Relaxed structures: GeAs2S2Te2

In GeAs2S2Te2, every As atom was replaced by Sc, In or Bi. Each began in the structure of GeAs2S2Te2, and the atoms and the lattice relaxed within its symmetry.

GeIn2S2Te2 (I-4m2), held on the lattice of GeAs2S2Te2, relaxed in r2SCAN:
{"group": "I-4m2", "cell": {"a": 5.484, "c": 11.431}, "sites": [["Ge", "2a", 0, 0, 0], ["In", "2b", 0, 0, 0.5], ["In", "2d", 0, 0.5, 0.75], ["S", "4f", 0, 0.5, 0.5144], ["Te", "4e", 0, 0, 0.2496]]}

GeIn2S2Te2 (I-4m2), held on the lattice of GeAs2S2Te2, relaxed in PBEsol:
{"group": "I-4m2", "cell": {"a": 5.426, "c": 11.344}, "sites": [["Ge", "2a", 0, 0, 0], ["In", "2b", 0, 0, 0.5], ["In", "2d", 0, 0.5, 0.75], ["S", "4f", 0, 0.5, 0.5132], ["Te", "4e", 0, 0, 0.2481]]}
